Crystal record: Mg2CdHg2Te5 (I-4m2)

This crystal was derived from Mg2CdHg2S5 (I-4m2; itself made from CdHg4Se5 by substitution) by replacing S by Te.

Structure relaxed by LDA in the program VASP. Also run on that structure: the hybrid B3LYP (VASP) and TPSS (VASP). Relaxed separately: the machine-learned potential MACE-MPA-0.

Computing times, on virtual CPUs of a shared server
Method | k-points | One run
LDA (VASP) | 5×5×5 | 2.1 min on 1 CPU
TPSS (VASP) | 5×5×5 | 9.8 min on 6 CPUs
B3LYP (VASP) | 3×3×3 | 3 min on 8 CPUs
MACE-MPA-0 | n/a | under 1 s on 1 CPU
One run is the wall time to compute the 10-atom cell from scratch, at fixed geometry with those k-points, plus any analysis of its bands, orbitals and charges, which differs between methods.

Spin-orbit coupling is left out of the properties listed below, though the crystal holds Hg and Te.

The crystal is tetragonal (I-4m2). Its primitive cell in POSCAR format:
Mg2CdHg2Te5
1.0
0 -4.5618 0
-4.5618 0 0
2.2809 -2.2809 -15.8897
Mg Te Cd Hg
2 5 1 2
Direct
0.2993 0.7007 0.4013
0.7007 0.2993 0.5987
0.25 0.25 0.5
0.6518 0.8482 0.6964
0.0501 0.4499 0.8998
0.4499 0.0501 0.1002
0.8482 0.6518 0.3036
0.5 0.5 0
0.8991 0.1009 0.2017
0.1009 0.8991 0.7983

Mg has 4 Te at 2.76 to 2.77 Å; Cd has 4 Te at 2.78 Å; Hg has 4 Te at 2.79 to 2.80 Å.

Property | Method and value
Band gap (eV) | LDA gives 0.52, B3LYP gives 1.64, TPSS gives 0.83
Formation energy (eV/atom) | LDA gives −0.454, MACE-MPA-0 gives −0.528
Volume per atom (Å³) | LDA gives 33.07, MACE-MPA-0 gives 36.09
Bulk modulus (GPa) | LDA gives 43, MACE-MPA-0 gives 34
Harmonic-mean electron mass (m_e) | LDA gives 0.057
Harmonic-mean hole mass (m_e) | LDA gives 0.15

In LDA the gap is direct; the valence edge is mainly Te p.

At 0 K, LDA finds no imaginary vibration at the zone centre.